Relaxed structures: K3InBr4

Biaxial strain was applied to K3InBr4 in the (001) plane. Positive strain is tensile. The atoms and the rest of the lattice relaxed, so that the only stress is the imposed one.

K3InBr4 (I4/mmm), relaxed in r2SCAN+SOC (our DFT code):
{"group": "I4/mmm", "cell": {"a": 6.608, "c": 13.249}, "sites": [["Br", "4c", 0, 0.5, 0], ["Br", "4e", 0, 0, 0.2484], ["In", "2b", 0, 0, 0.5], ["K", "2a", 0, 0, 0], ["K", "4d", 0, 0.5, 0.25]]}

K3InBr4 (I4/mmm), relaxed in LDA (SIESTA):
{"group": "I4/mmm", "cell": {"a": 6.383, "c": 12.797}, "sites": [["Br", "4c", 0, 0.5, 0], ["Br", "4e", 0, 0, 0.2484], ["In", "2b", 0, 0, 0.5], ["K", "2a", 0, 0, 0], ["K", "4d", 0, 0.5, 0.25]]}

K3InBr4 (I4/mmm), +1.2% biaxial strain in the (001) plane, relaxed in r2SCAN (our DFT code):
{"group": "I4/mmm", "cell": {"a": 6.688, "c": 13.204}, "sites": [["Br", "4c", 0, 0.5, 0], ["Br", "4e", 0, 0, 0.2487], ["In", "2b", 0, 0, 0.5], ["K", "2a", 0, 0, 0], ["K", "4d", 0, 0.5, 0.25]]}

K3InBr4 (I4/mmm), +1.2% biaxial strain in the (001) plane, relaxed in PBEsol (our DFT code):
{"group": "I4/mmm", "cell": {"a": 6.606, "c": 13.046}, "sites": [["Br", "4c", 0, 0.5, 0], ["Br", "4e", 0, 0, 0.2505], ["In", "2b", 0, 0, 0.5], ["K", "2a", 0, 0, 0], ["K", "4d", 0, 0.5, 0.25]]}

K3InBr4 (I4/mmm), +1.2% biaxial strain in the (001) plane, relaxed in r2SCAN+SOC (our DFT code):
{"group": "I4/mmm", "cell": {"a": 6.687, "c": 13.204}, "sites": [["Br", "4c", 0, 0.5, 0], ["Br", "4e", 0, 0, 0.2487], ["In", "2b", 0, 0, 0.5], ["K", "2a", 0, 0, 0], ["K", "4d", 0, 0.5, 0.25]]}

K3InBr4 (I4/mmm), +1.2% biaxial strain in the (001) plane, relaxed in LDA (SIESTA):
{"group": "I4/mmm", "cell": {"a": 6.46, "c": 12.762}, "sites": [["Br", "4c", 0, 0.5, 0], ["Br", "4e", 0, 0, 0.2487], ["In", "2b", 0, 0, 0.5], ["K", "2a", 0, 0, 0], ["K", "4d", 0, 0.5, 0.25]]}

K3InBr4 (I4/mmm), +2.4% biaxial strain in the (001) plane, relaxed in r2SCAN (our DFT code):
{"group": "I4/mmm", "cell": {"a": 6.767, "c": 13.161}, "sites": [["Br", "4c", 0, 0.5, 0], ["Br", "4e", 0, 0, 0.249], ["In", "2b", 0, 0, 0.5], ["K", "2a", 0, 0, 0], ["K", "4d", 0, 0.5, 0.25]]}

K3InBr4 (I4/mmm), +2.4% biaxial strain in the (001) plane, relaxed in PBEsol (our DFT code):
{"group": "I4/mmm", "cell": {"a": 6.684, "c": 13.002}, "sites": [["Br", "4c", 0, 0.5, 0], ["Br", "4e", 0, 0, 0.2507], ["In", "2b", 0, 0, 0.5], ["K", "2a", 0, 0, 0], ["K", "4d", 0, 0.5, 0.25]]}

K3InBr4 (I4/mmm), +2.4% biaxial strain in the (001) plane, relaxed in r2SCAN+SOC (our DFT code):
{"group": "I4/mmm", "cell": {"a": 6.766, "c": 13.16}, "sites": [["Br", "4c", 0, 0.5, 0], ["Br", "4e", 0, 0, 0.2491], ["In", "2b", 0, 0, 0.5], ["K", "2a", 0, 0, 0], ["K", "4d", 0, 0.5, 0.25]]}

K3InBr4 (I4/mmm), +2.4% biaxial strain in the (001) plane, relaxed in LDA (SIESTA):
{"group": "I4/mmm", "cell": {"a": 6.536, "c": 12.728}, "sites": [["Br", "4c", 0, 0.5, 0], ["Br", "4e", 0, 0, 0.2489], ["In", "2b", 0, 0, 0.5], ["K", "2a", 0, 0, 0], ["K", "4d", 0, 0.5, 0.25]]}

K3InBr4 (I4/mmm), +3.6% biaxial strain in the (001) plane, relaxed in r2SCAN (our DFT code):
{"group": "I4/mmm", "cell": {"a": 6.846, "c": 13.119}, "sites": [["Br", "4c", 0, 0.5, 0], ["Br", "4e", 0, 0, 0.2493], ["In", "2b", 0, 0, 0.5], ["K", "2a", 0, 0, 0], ["K", "4d", 0, 0.5, 0.25]]}

K3InBr4 (I4/mmm), +3.6% biaxial strain in the (001) plane, relaxed in PBEsol (our DFT code):
{"group": "I4/mmm", "cell": {"a": 6.762, "c": 12.959}, "sites": [["Br", "4c", 0, 0.5, 0], ["Br", "4e", 0, 0, 0.251], ["In", "2b", 0, 0, 0.5], ["K", "2a", 0, 0, 0], ["K", "4d", 0, 0.5, 0.25]]}

K3InBr4 (I4/mmm), +3.6% biaxial strain in the (001) plane, relaxed in r2SCAN+SOC (our DFT code):
{"group": "I4/mmm", "cell": {"a": 6.845, "c": 13.118}, "sites": [["Br", "4c", 0, 0.5, 0], ["Br", "4e", 0, 0, 0.2494], ["In", "2b", 0, 0, 0.5], ["K", "2a", 0, 0, 0], ["K", "4d", 0, 0.5, 0.25]]}

K3InBr4 (I4/mmm), +3.6% biaxial strain in the (001) plane, relaxed in LDA (SIESTA):
{"group": "I4/mmm", "cell": {"a": 6.613, "c": 12.694}, "sites": [["Br", "4c", 0, 0.5, 0], ["Br", "4e", 0, 0, 0.2492], ["In", "2b", 0, 0, 0.5], ["K", "2a", 0, 0, 0], ["K", "4d", 0, 0.5, 0.25]]}

K3InBr4 (I4/mmm), +3.6% biaxial strain in the (001) plane, other dimensions held, relaxed in r2SCAN (our DFT code):
{"group": "I4/mmm", "cell": {"a": 6.846, "c": 13.249}, "sites": [["Br", "4c", 0, 0.5, 0], ["Br", "4e", 0, 0, 0.2494], ["In", "2b", 0, 0, 0.5], ["K", "2a", 0, 0, 0], ["K", "4d", 0, 0.5, 0.25]]}

K3InBr4 (I4/mmm), +3.6% biaxial strain in the (001) plane, other dimensions held, relaxed in PBEsol (our DFT code):
{"group": "I4/mmm", "cell": {"a": 6.762, "c": 13.091}, "sites": [["Br", "4c", 0, 0.5, 0], ["Br", "4e", 0, 0, 0.2512], ["In", "2b", 0, 0, 0.5], ["K", "2a", 0, 0, 0], ["K", "4d", 0, 0.5, 0.25]]}

K3InBr4 (I4/mmm), +3.6% biaxial strain in the (001) plane, other dimensions held, relaxed in r2SCAN+SOC (our DFT code):
{"group": "I4/mmm", "cell": {"a": 6.845, "c": 13.249}, "sites": [["Br", "4c", 0, 0.5, 0], ["Br", "4e", 0, 0, 0.2494], ["In", "2b", 0, 0, 0.5], ["K", "2a", 0, 0, 0], ["K", "4d", 0, 0.5, 0.25]]}

K3InBr4 (I4/mmm), +3.6% biaxial strain in the (001) plane, other dimensions held, relaxed in LDA (SIESTA):
{"group": "I4/mmm", "cell": {"a": 6.613, "c": 12.796}, "sites": [["Br", "4c", 0, 0.5, 0], ["Br", "4e", 0, 0, 0.2493], ["In", "2b", 0, 0, 0.5], ["K", "2a", 0, 0, 0], ["K", "4d", 0, 0.5, 0.25]]}
